Relaxed structures: Cu2CdGeSe4

A uniaxial stress strained Cu2CdGeSe4 along [100]. Positive strain is tensile. The atoms and the rest of the lattice relaxed, so that the only stress is the imposed one.

Cu2CdGeSe4 (I-42m), relaxed in BEEF-vdW (VASP):
{"group": "I-42m", "cell": {"a": 5.895, "c": 11.334}, "sites": [["Cd", "2a", 0, 0, 0], ["Cu", "4d", 0, 0.5, 0.25], ["Ge", "2b", 0, 0, 0.5], ["Se", "8i", 0.2307, 0.2307, 0.6351]]}

Cu2CdGeSe4 (I-42m), relaxed in HSE12s (our DFT code):
{"group": "I-42m", "cell": {"a": 5.794, "c": 11.18}, "sites": [["Cd", "2a", 0, 0, 0], ["Cu", "4d", 0, 0.5, 0.25], ["Ge", "2b", 0, 0, 0.5], ["Se", "8i", 0.2283, 0.2283, 0.6313]]}

Cu2CdGeSe4 (I-42m), relaxed in AM05 (SIESTA):
{"group": "I-42m", "cell": {"a": 5.808, "c": 11.163}, "sites": [["Cd", "2a", 0, 0, 0], ["Cu", "4d", 0, 0.5, 0.25], ["Ge", "2b", 0, 0, 0.5], ["Se", "8i", 0.2341, 0.2341, 0.6364]]}

Cu2CdGeSe4 (I-42m), -0.8% uniaxial strain along [100], relaxed in r2SCAN (our DFT code):
{"group": "I222", "cell": {"a": 5.727, "b": 5.792, "c": 11.119}, "sites": [["Cd", "2a", 0, 0, 0], ["Cu", "4j", 0, 0.5, 0.2506], ["Ge", "2c", 0, 0, 0.5], ["Se", "8k", 0.231, 0.2304, 0.6352]]}

Cu2CdGeSe4 (I-42m), -0.8% uniaxial strain along [100], relaxed in PBEsol (our DFT code):
{"group": "I222", "cell": {"a": 5.685, "b": 5.75, "c": 11.059}, "sites": [["Cd", "2a", 0, 0, 0], ["Cu", "4j", 0, 0.5, 0.2507], ["Ge", "2c", 0, 0, 0.5], ["Se", "8k", 0.2332, 0.2325, 0.6369]]}

Cu2CdGeSe4 (I-42m), -0.8% uniaxial strain along [100], relaxed in r2SCAN+D3(BJ)-ATM (our DFT code):
{"group": "I222", "cell": {"a": 5.705, "b": 5.77, "c": 11.062}, "sites": [["Cd", "2a", 0, 0, 0], ["Cu", "4j", 0, 0.5, 0.2508], ["Ge", "2c", 0, 0, 0.5], ["Se", "8k", 0.2312, 0.2304, 0.6353]]}

Cu2CdGeSe4 (I-42m), -0.8% uniaxial strain along [100], relaxed in HSE12s (our DFT code):
{"group": "I222", "cell": {"a": 5.746, "b": 5.813, "c": 11.216}, "sites": [["Cd", "2a", 0, 0, 0], ["Cu", "4j", 0, 0.5, 0.2508], ["Ge", "2c", 0, 0, 0.5], ["Se", "8k", 0.2289, 0.228, 0.6312]]}

Cu2CdGeSe4 (I-42m), -0.8% uniaxial strain along [100], relaxed in AM05 (SIESTA):
{"group": "I222", "cell": {"a": 5.762, "b": 5.827, "c": 11.201}, "sites": [["Cd", "2a", 0, 0, 0], ["Cu", "4j", 0, 0.5, 0.2508], ["Ge", "2c", 0, 0, 0.5], ["Se", "8k", 0.2346, 0.2337, 0.6362]]}

Cu2CdGeSe4 (I-42m), +0.8% uniaxial strain along [100], relaxed in r2SCAN (our DFT code):
{"group": "I222", "cell": {"a": 5.756, "b": 5.82, "c": 11.045}, "sites": [["Cd", "2a", 0, 0, 0], ["Cu", "4j", 0, 0.5, 0.2507], ["Ge", "2c", 0, 0, 0.5], ["Se", "8k", 0.2309, 0.2302, 0.3646]]}

Cu2CdGeSe4 (I-42m), +0.8% uniaxial strain along [100], relaxed in PBEsol (our DFT code):
{"group": "I222", "cell": {"a": 5.712, "b": 5.777, "c": 10.986}, "sites": [["Cd", "2a", 0, 0, 0], ["Cu", "4j", 0, 0.5, 0.2507], ["Ge", "2c", 0, 0, 0.5], ["Se", "8k", 0.2331, 0.2323, 0.3629]]}

Cu2CdGeSe4 (I-42m), +0.8% uniaxial strain along [100], relaxed in r2SCAN+D3(BJ)-ATM (our DFT code):
{"group": "I222", "cell": {"a": 5.733, "b": 5.797, "c": 10.99}, "sites": [["Cd", "2a", 0, 0, 0], ["Cu", "4j", 0, 0.5, 0.2508], ["Ge", "2c", 0, 0, 0.5], ["Se", "8k", 0.2311, 0.2303, 0.3645]]}

Cu2CdGeSe4 (I-42m), +0.8% uniaxial strain along [100], relaxed in HSE12s (our DFT code):
{"group": "I222", "cell": {"a": 5.776, "b": 5.839, "c": 11.147}, "sites": [["Cd", "2a", 0, 0, 0], ["Cu", "4j", 0, 0.5, 0.2505], ["Ge", "2c", 0, 0, 0.5], ["Se", "8k", 0.2285, 0.228, 0.3686]]}

Cu2CdGeSe4 (I-42m), +0.8% uniaxial strain along [100], relaxed in AM05 (SIESTA):
{"group": "I222", "cell": {"a": 5.789, "b": 5.855, "c": 11.128}, "sites": [["Cd", "2a", 0, 0, 0], ["Cu", "4j", 0, 0.5, 0.2508], ["Ge", "2c", 0, 0, 0.5], ["Se", "8k", 0.2344, 0.2335, 0.3635]]}

Cu2CdGeSe4 (I-42m), +1.6% uniaxial strain along [100], relaxed in r2SCAN (our DFT code):
{"group": "I222", "cell": {"a": 5.738, "b": 5.866, "c": 11.01}, "sites": [["Cd", "2a", 0, 0, 0], ["Cu", "4j", 0, 0.5, 0.2514], ["Ge", "2c", 0, 0, 0.5], ["Se", "8k", 0.2311, 0.2298, 0.3645]]}

Cu2CdGeSe4 (I-42m), +1.6% uniaxial strain along [100], relaxed in PBEsol (our DFT code):
{"group": "I222", "cell": {"a": 5.693, "b": 5.823, "c": 10.951}, "sites": [["Cd", "2a", 0, 0, 0], ["Cu", "4j", 0, 0.5, 0.2514], ["Ge", "2c", 0, 0, 0.5], ["Se", "8k", 0.2334, 0.2319, 0.3627]]}

Cu2CdGeSe4 (I-42m), +1.6% uniaxial strain along [100], relaxed in BEEF-vdW (VASP):
{"group": "I222", "cell": {"a": 5.859, "b": 5.989, "c": 11.261}, "sites": [["Cd", "2a", 0, 0, 0], ["Cu", "4j", 0, 0.5, 0.2512], ["Ge", "2c", 0, 0, 0.5], ["Se", "8k", 0.2311, 0.2299, 0.3647]]}

Cu2CdGeSe4 (I-42m), +1.6% uniaxial strain along [100], relaxed in r2SCAN+D3(BJ)-ATM (our DFT code):
{"group": "I222", "cell": {"a": 5.715, "b": 5.843, "c": 10.954}, "sites": [["Cd", "2a", 0, 0, 0], ["Cu", "4j", 0, 0.5, 0.2516], ["Ge", "2c", 0, 0, 0.5], ["Se", "8k", 0.2314, 0.2298, 0.3644]]}

Cu2CdGeSe4 (I-42m), +1.6% uniaxial strain along [100], relaxed in HSE12s (our DFT code):
{"group": "I222", "cell": {"a": 5.757, "b": 5.885, "c": 11.113}, "sites": [["Cd", "2a", 0, 0, 0], ["Cu", "4j", 0, 0.5, 0.2512], ["Ge", "2c", 0, 0, 0.5], ["Se", "8k", 0.2288, 0.2275, 0.3685]]}

Cu2CdGeSe4 (I-42m), +1.6% uniaxial strain along [100], relaxed in AM05 (SIESTA):
{"group": "I222", "cell": {"a": 5.769, "b": 5.902, "c": 11.094}, "sites": [["Cd", "2a", 0, 0, 0], ["Cu", "4j", 0, 0.5, 0.2516], ["Ge", "2c", 0, 0, 0.5], ["Se", "8k", 0.2348, 0.233, 0.3634]]}

Cu2CdGeSe4 (I-42m), +1.6% uniaxial strain along [100], other dimensions held, relaxed in r2SCAN (our DFT code):
{"group": "I222", "cell": {"a": 5.774, "b": 5.866, "c": 11.083}, "sites": [["Cd", "2a", 0, 0, 0], ["Cu", "4j", 0, 0.5, 0.2509], ["Ge", "2c", 0, 0, 0.5], ["Se", "8k", 0.2308, 0.2299, 0.3647]]}

Cu2CdGeSe4 (I-42m), +1.6% uniaxial strain along [100], other dimensions held, relaxed in PBEsol (our DFT code):
{"group": "I222", "cell": {"a": 5.731, "b": 5.823, "c": 11.021}, "sites": [["Cd", "2a", 0, 0, 0], ["Cu", "4j", 0, 0.5, 0.251], ["Ge", "2c", 0, 0, 0.5], ["Se", "8k", 0.2331, 0.232, 0.3629]]}

Cu2CdGeSe4 (I-42m), +1.6% uniaxial strain along [100], other dimensions held, relaxed in r2SCAN+D3(BJ)-ATM (our DFT code):
{"group": "I222", "cell": {"a": 5.751, "b": 5.843, "c": 11.025}, "sites": [["Cd", "2a", 0, 0, 0], ["Cu", "4j", 0, 0.5, 0.251], ["Ge", "2c", 0, 0, 0.5], ["Se", "8k", 0.231, 0.23, 0.3646]]}

Cu2CdGeSe4 (I-42m), +1.6% uniaxial strain along [100], other dimensions held, relaxed in HSE12s (our DFT code):
{"group": "I222", "cell": {"a": 5.793, "b": 5.885, "c": 11.184}, "sites": [["Cd", "2a", 0, 0, 0], ["Cu", "4j", 0, 0.5, 0.2508], ["Ge", "2c", 0, 0, 0.5], ["Se", "8k", 0.2284, 0.2275, 0.3689]]}

Cu2CdGeSe4 (I-42m), +1.6% uniaxial strain along [100], other dimensions held, relaxed in AM05 (SIESTA):
{"group": "I222", "cell": {"a": 5.809, "b": 5.902, "c": 11.164}, "sites": [["Cd", "2a", 0, 0, 0], ["Cu", "4j", 0, 0.5, 0.2509], ["Ge", "2c", 0, 0, 0.5], ["Se", "8k", 0.2344, 0.2333, 0.3635]]}
